Computed properties of V6SnSb (Pm-3)

The starting structure is that of Nb3Sb (Pm-3n), with Nb replaced by V and half of the Sb replaced by Sn in one ordered arrangement.

PBE: plane-wave DFT (VASP), gave the structure
PET-OMat-S: machine-learned potential, relaxed for itself

Computing times, on virtual CPUs of a shared server
Method | k-points | One run
PBE (VASP) | 8×8×8 | 2.7 min on 1 CPU
PET-OMat-S | n/a | under 1 s on 1 CPU
One run is the wall time to compute the 8-atom cell from scratch, at fixed geometry with those k-points, plus any analysis of its bands, orbitals and charges, which differs between methods.

The density of states is a broadened average over interpolated bands, and can be 20% or more from the value at the Fermi level itself. The k-mesh alone can make changes of about 3% in the density of states, so its trend here is hardly resolved.

The crystal is cubic (Pm-3). Its primitive cell in extended XYZ format, in Å:
8
Lattice="0 -3.4986 3.4986 0 3.4986 3.4986 -4.9478 0 0" pbc="T T T"
V -2.474 0.858 0.858
V -2.474 2.641 2.641
V -1.213 -1.749 1.749
V -3.735 -1.749 1.749
V 0 0.892 2.607
V 0 -0.892 4.39
Sn -2.474 0 3.499
Sb 0 0 0

Property | PBE | PET-OMat-S
Formation energy (eV/atom) | −0.147 | −0.139
Volume per atom (Å³) | 15.14 | 15.16
Bulk modulus (GPa) | 169 | 153
Density of states at E_F (states/eV per atom) | 0.97 | n/a
Shear modulus (GPa) | 61 | 47
Highest phonon at Γ (cm⁻¹) | 261 | 256

It has no band gap in PBE, and the states at the Fermi level are mainly V d.

At 0 K, PBE finds no imaginary vibration at the zone centre.